Magnetic moments of Sr2InCrO5 (Ima2)

The starting structure is that of Ba2In2O5 (Ima2), with the In on one of its sites replaced by Cr, and Ba replaced by Sr.

Method
VASP relaxed the atoms and the lattice in PBE+U, with PBE PAW potentials (O, Cr_pv, Sr_sv, In_d), a 520 eV cutoff, Gaussian smearing of 0.05 eV, U = 3.7 eV on Cr d and 4×4×4 k-points along the computed cell's own vectors. r2SCAN was run once at that geometry, with no U, from the same starting spins. Its potential for Cr has the 3p shell in the core. The spins are collinear and spin–orbit coupling is left out, so no moment has an orbital part. An atom's moment is the part within a sphere round it, so the atoms' moments needn't add up to the cell's. In a test, such moments on V to Ni lay typically 0.2 to 0.4 μB from measured ordered moments. In a test, a search of spin orders like the one below ended with antiparallel spins for three in four known antiferromagnets, and with parallel ones for seven in eight ferromagnets.

Computing times, on virtual CPUs of a shared server
Method | k-points | Work | Runs | Total CPU time
PBE+U (VASP) | 4×4×4 | 1 cell of 18 atoms, relaxed | 5 | 88 min
r2SCAN (VASP) | 4×4×4 | 1 cell of 18 atoms, fixed geometry | 1 | 36 min
A total includes any relaxation, mostly from another method's geometry, and further runs for band edges, spin states, other properties or references, whose cells and meshes can differ.

The PBE+U formation energy is against the pure elements, each relaxed by the same method but with no U on Cr. It includes the fitted corrections of Wang et al. (2021) that the Materials Project uses: −0.687 eV for each O and −1.999 eV for each Cr. In a test on known compounds, such values lay typically 0.05 eV per atom from measured enthalpies, and over 0.18 in one case of ten. It doesn't show whether the crystal is stable against other compounds.

Structure
The crystal is orthorhombic (Ima2). Its 18-atom cell in fractional coordinates:
a, b, c = 5.617, 5.77, 9.047 Å; α, β, γ = 71.4°, 71.91°, 90°
O 0.8563 0.3412 0.5
O 0.3563 0.6588 0.5
O 0.6832 0.68 0.7379
O 0.421 0.32 0.2621
O 0.1832 0.0822 0.7379
O 0.921 0.9178 0.2621
O 0.7739 0.7447 0.016
O 0.7899 0.2553 0.984
O 0.2899 0.2607 0.984
O 0.2739 0.7393 0.016
Cr 0.5333 0.5 0
Cr 0.0333 0 0
Sr 0.1299 0.6215 0.7942
Sr 0.924 0.3785 0.2058
Sr 0.6299 0.0843 0.7942
Sr 0.424 0.9157 0.2058
In 0.2352 0.3104 0.5
In 0.7352 0.6896 0.5

Spin moments in μB, in the same order of atoms:
PBE+U: 0.00 0.00 −0.01 −0.01 0.01 0.01 0.00 0.00 0.00 0.00 2.89 −2.89 0.00 0.00 0.00 0.00 0.00 0.00
r2SCAN: 0.00 0.00 −0.01 −0.01 0.01 0.01 0.00 0.00 0.00 0.00 2.80 −2.80 0.00 0.00 0.00 0.00 0.00 0.00

Results
Property | Method and value
Net spin moment of the 18-atom cell | PBE+U gives 0.00 μB, r2SCAN gives 0.00 μB
Formation energy | PBE+U gives −2.604 eV/atom
Volume | PBE+U gives 14.59 Å³ per atom

In PBE+U the state given has antiparallel spins that cancel, and a gap at the computed k-points. Its spins started with sizes of 4 μB on Cr. The crystal was first relaxed from a start with parallel spins, and one other pattern of signs was then tried at that geometry. That lay 59 meV per atom of Cr below the first state, so it was relaxed in its turn and is the one given. The first had parallel spins, with a net moment of 6.00 μB for this cell. An order that wasn't tried may lie lower. The relaxation kept the symmetry of the atoms and their starting spins. Any distortions of under 0.02 Å were then averaged out.